Hf3Ti2SSe9 (P3m1)

This crystal was modelled from Hf3Zr2SSe9 (P3m1; itself made from HfSe2 by substitution) by replacing Zr by Ti.

How was it computed?
The geometry is from r2SCAN+rVV10 (our DFT code, 500 eV cutoff) under symmetry constraints. Single-point runs followed with the hybrid HSE06 (our DFT code). Values from rVV10 (our DFT code) follow a separate relaxation.

Computing times, on virtual CPUs of a shared AMD EPYC server
Method | k-points | One run
r2SCAN+rVV10 (our DFT code) | 10×10×1 | 65 s on 2 CPUs
rVV10 (our DFT code) | 10×10×1 | 66 s on 1 CPU
r2SCAN+rVV10+SOC (our DFT code) | 10×10×1 | 67 s on 4 CPUs
HSE06 (our DFT code) | 6×6×1 | 72 s on 4 CPUs
One run is the wall time to compute the 15-atom cell from scratch, at fixed geometry with those k-points, plus any analysis of its bands, orbitals and charges, which differs between methods.

The formation energy's elemental references include the S8 molecule. The density of states is a broadened average over interpolated bands, and can be 20% or more from the value at the Fermi level itself.

Where are the atoms?
The crystal is trigonal (P3m1). Its primitive cell in POSCAR format:
Hf3Ti2SSe9
1.0
3.666 0 0
-1.833 3.1749 0
0 0 30.5806
S Se Ti Hf
1 9 2 3
Direct
0.3333 0.6667 0.0494
0.6667 0.3333 0.1488
0.6667 0.3333 0.345
0.3333 0.6667 0.245
0.6667 0.3333 0.55
0.3333 0.6667 0.4494
0.6667 0.3333 0.7543
0.3333 0.6667 0.6543
0.6667 0.3333 0.9508
0.3333 0.6667 0.8505
0 0 0.1969
0 0 0.8024
0 0 0.0037
0 0 0.3972
0 0 0.6022

What is known of its stability?
At 0 K, r2SCAN+rVV10 finds no imaginary vibration at the zone centre.

What does the calculation predict?
Property | r2SCAN+rVV10 | HSE06 | rVV10
Band gap (eV) | 0.14 | 0.55 | 0.00
Formation energy (eV/atom) | −1.470 | n/a | −1.226
Volume per atom (Å³) | 23.73 | n/a | 24.19
Bulk modulus (GPa) | n/a | n/a | 36
Density of states within 0.4 eV of E_F (states/eV per atom) | n/a | n/a | 0.26

VdW-DF2 in the program VASP disagrees on the volume per atom, giving 26.49 Å³.